Relaxed structures: NaAlSi

Films of NaAlSi with (100) faces were cut to different thicknesses. Each has the bulk's composition, and bare surfaces. The in-plane lattice was held at the bulk's, and all atoms relaxed.

NaAlSi (P4/nmm), relaxed in LDA (GPAW):
{"group": "P4/nmm", "origin": 2, "cell": {"a": 4.069, "c": 7.187}, "sites": [["Al", "2a", 0.25, 0.75, 0], ["Na", "2c", 0.25, 0.25, 0.3639], ["Si", "2c", 0.25, 0.25, 0.7882]]}

The (100) surface of NaAlSi (P4/nmm), 4.1 Å film, relaxed in LDA (GPAW):
6
Lattice="4.0691 0 0 0 7.1871 0 0 0 15.0352" pbc="T T F"
Na 0 2.725 6.413
Si 0 5.564 6.667
Al 2.035 6.873 6.712
Al 0 0.314 8.323
Si 2.035 1.623 8.368
Na 2.035 4.463 8.623

The (100) surface of NaAlSi (P4/nmm), 6.1 Å film, relaxed in LDA (GPAW):
9
Lattice="4.0691 0 0 0 7.1871 0 0 0 17.0703" pbc="T T F"
Si 0 5.769 6.357
Na 0 2.652 6.454
Al 2.035 7.069 6.568
Si 2.035 1.552 8.535
Na 2.035 4.575 8.535
Al 0 7.102 8.535
Al 2.035 7.069 10.502
Na 0 2.652 10.616
Si 0 5.769 10.713

The (100) surface of NaAlSi (P4/nmm), 8.1 Å film, relaxed in LDA (GPAW):
12
Lattice="4.0691 0 0 0 7.1871 0 0 0 19.1055" pbc="T T F"
Na 0 2.61 6.515
Si 0 5.591 6.525
Al 2.035 6.889 6.645
Si 2.035 1.502 8.447
Al 0 7.155 8.544
Na 2.035 4.52 8.627
Na 0 2.668 10.478
Al 2.035 0.032 10.562
Si 0 5.685 10.658
Al 0 0.299 12.461
Si 2.035 1.596 12.581
Na 2.035 4.577 12.591

The (100) surface of NaAlSi (P4/nmm), 10.2 Å film, relaxed in LDA (GPAW):
15
Lattice="4.0691 0 0 0 7.1871 0 0 0 21.1406" pbc="T T F"
Si 0 5.702 6.434
Na 0 2.665 6.451
Al 2.035 7.004 6.601
Si 2.035 1.564 8.474
Na 2.035 4.566 8.549
Al 0 7.177 8.502
Al 2.035 0.059 10.57
Na 0 2.633 10.57
Si 0 5.724 10.57
Na 2.035 4.566 12.591
Al 0 7.177 12.639
Si 2.035 1.564 12.666
Al 2.035 7.004 14.54
Na 0 2.665 14.689
Si 0 5.702 14.707
